Relaxed structures: La4Au3Zn

In La4Au3Zn, every Zn atom was replaced by Li or Ag. Each began in the structure of La4Au3Zn, and the atoms and the lattice relaxed within its symmetry.

La4Au3Zn (Pmm2), relaxed in vdW-DF2 (VASP):
{"group": "Pmm2", "cell": {"a": 4.125, "b": 5.011, "c": 11.881}, "sites": [["Au", "1a", 0, 0, 0.733], ["Au", "1b", 0, 0.5, 0.541], ["Au", "1c", 0.5, 0, 0.2288], ["La", "1a", 0, 0, 0.0046], ["La", "1b", 0, 0.5, 0.2715], ["La", "1c", 0.5, 0, 0.5045], ["La", "1d", 0.5, 0.5, 0.7706], ["Zn", "1d", 0.5, 0.5, 0.0474]]}

La4Au3Zn (Pmm2), relaxed in r2SCAN (our DFT code):
{"group": "Pmm2", "cell": {"a": 4.01, "b": 4.775, "c": 11.586}, "sites": [["Au", "1a", 0, 0, 0.7232], ["Au", "1b", 0, 0.5, 0.5502], ["Au", "1c", 0.5, 0, 0.2162], ["La", "1a", 0, 0, 0.0019], ["La", "1b", 0, 0.5, 0.275], ["La", "1c", 0.5, 0, 0.5028], ["La", "1d", 0.5, 0.5, 0.772], ["Zn", "1d", 0.5, 0.5, 0.0601]]}

La4Au3Zn (Pmm2), relaxed in HSEsol+SOC (our DFT code):
{"group": "Pmm2", "cell": {"a": 3.952, "b": 4.739, "c": 11.491}, "sites": [["Au", "1a", 0, 0, 0.7186], ["Au", "1b", 0, 0.5, 0.5543], ["Au", "1c", 0.5, 0, 0.2113], ["La", "1a", 0, 0, 0.0013], ["La", "1b", 0, 0.5, 0.2773], ["La", "1c", 0.5, 0, 0.5026], ["La", "1d", 0.5, 0.5, 0.7721], ["Zn", "1d", 0.5, 0.5, 0.0639]]}

La4Au3Zn (Pmm2), relaxed in HSE06 (our DFT code):
{"group": "Pmm2", "cell": {"a": 3.984, "b": 4.843, "c": 11.609}, "sites": [["Au", "1a", 0, 0, 0.7203], ["Au", "1b", 0, 0.5, 0.553], ["Au", "1c", 0.5, 0, 0.2139], ["La", "1a", 0, 0, 0.0022], ["La", "1b", 0, 0.5, 0.2762], ["La", "1c", 0.5, 0, 0.5034], ["La", "1d", 0.5, 0.5, 0.7712], ["Zn", "1d", 0.5, 0.5, 0.0612]]}

La4Au3Li (Pmm2), relaxed in HSE06 (our DFT code):
{"group": "Pmm2", "cell": {"a": 3.999, "b": 4.964, "c": 11.409}, "sites": [["Au", "1a", 0, 0, 0.7173], ["Au", "1b", 0, 0.5, 0.5528], ["Au", "1c", 0.5, 0, 0.2086], ["La", "1a", 0, 0, 0.0025], ["La", "1b", 0, 0.5, 0.2819], ["La", "1c", 0.5, 0, 0.5011], ["La", "1d", 0.5, 0.5, 0.7674], ["Li", "1d", 0.5, 0.5, 0.0697]]}

La4Au3Ag (Pmm2), relaxed in vdW-DF2 (VASP):
{"group": "Pmm2", "cell": {"a": 4.135, "b": 5.04, "c": 11.896}, "sites": [["Ag", "1d", 0.5, 0.5, 0.046], ["Au", "1a", 0, 0, 0.7346], ["Au", "1b", 0, 0.5, 0.5409], ["Au", "1c", 0.5, 0, 0.2307], ["La", "1a", 0, 0, 0.0039], ["La", "1b", 0, 0.5, 0.2732], ["La", "1c", 0.5, 0, 0.5041], ["La", "1d", 0.5, 0.5, 0.768]]}

La4Au3Ag (Pmm2), relaxed in r2SCAN (our DFT code):
{"group": "Pmm2", "cell": {"a": 4.009, "b": 4.831, "c": 11.553}, "sites": [["Ag", "1d", 0.5, 0.5, 0.0564], ["Au", "1a", 0, 0, 0.7242], ["Au", "1b", 0, 0.5, 0.5502], ["Au", "1c", 0.5, 0, 0.221], ["La", "1a", 0, 0, 0.0019], ["La", "1b", 0, 0.5, 0.276], ["La", "1c", 0.5, 0, 0.5024], ["La", "1d", 0.5, 0.5, 0.7693]]}

La4Au3Ag (Pmm2), relaxed in HSEsol+SOC (our DFT code):
{"group": "Pmm2", "cell": {"a": 3.93, "b": 4.807, "c": 11.468}, "sites": [["Ag", "1d", 0.5, 0.5, 0.0596], ["Au", "1a", 0, 0, 0.7194], ["Au", "1b", 0, 0.5, 0.5542], ["Au", "1c", 0.5, 0, 0.2175], ["La", "1a", 0, 0, 0.0014], ["La", "1b", 0, 0.5, 0.2772], ["La", "1c", 0.5, 0, 0.5025], ["La", "1d", 0.5, 0.5, 0.7696]]}

La4Au3Ag (Pmm2), relaxed in HSE06 (our DFT code):
{"group": "Pmm2", "cell": {"a": 3.96, "b": 4.907, "c": 11.599}, "sites": [["Ag", "1d", 0.5, 0.5, 0.0584], ["Au", "1a", 0, 0, 0.7209], ["Au", "1b", 0, 0.5, 0.5531], ["Au", "1c", 0.5, 0, 0.2183], ["La", "1a", 0, 0, 0.0016], ["La", "1b", 0, 0.5, 0.277], ["La", "1c", 0.5, 0, 0.503], ["La", "1d", 0.5, 0.5, 0.7692]]}

La4Au3Li (Pmm2), held on the lattice of La4Au3Zn, relaxed in PBEsol (our DFT code):
{"group": "Pmm2", "cell": {"a": 3.952, "b": 4.714, "c": 11.379}, "sites": [["Au", "1a", 0, 0, 0.7183], ["Au", "1b", 0, 0.5, 0.5526], ["Au", "1c", 0.5, 0, 0.2077], ["La", "1a", 0, 0, 0.9969], ["La", "1b", 0, 0.5, 0.283], ["La", "1c", 0.5, 0, 0.4991], ["La", "1d", 0.5, 0.5, 0.7732], ["Li", "1d", 0.5, 0.5, 0.0708]]}

La4Au3Li (Pmm2), held on the lattice of La4Au3Zn, relaxed in r2SCAN (our DFT code):
{"group": "Pmm2", "cell": {"a": 4.01, "b": 4.775, "c": 11.586}, "sites": [["Au", "1a", 0, 0, 0.7209], ["Au", "1b", 0, 0.5, 0.5491], ["Au", "1c", 0.5, 0, 0.2095], ["La", "1a", 0, 0, 0.9997], ["La", "1b", 0, 0.5, 0.281], ["La", "1c", 0.5, 0, 0.5015], ["La", "1d", 0.5, 0.5, 0.7693], ["Li", "1d", 0.5, 0.5, 0.0705]]}

La4Au3Li (Pmm2), held on the lattice of La4Au3Zn, relaxed in HSE06 (our DFT code):
{"group": "Pmm2", "cell": {"a": 3.983, "b": 4.843, "c": 11.609}, "sites": [["Au", "1a", 0, 0, 0.7178], ["Au", "1b", 0, 0.5, 0.5524], ["Au", "1c", 0.5, 0, 0.2077], ["La", "1a", 0, 0, 0.0015], ["La", "1b", 0, 0.5, 0.2814], ["La", "1c", 0.5, 0, 0.5019], ["La", "1d", 0.5, 0.5, 0.7689], ["Li", "1d", 0.5, 0.5, 0.0699]]}
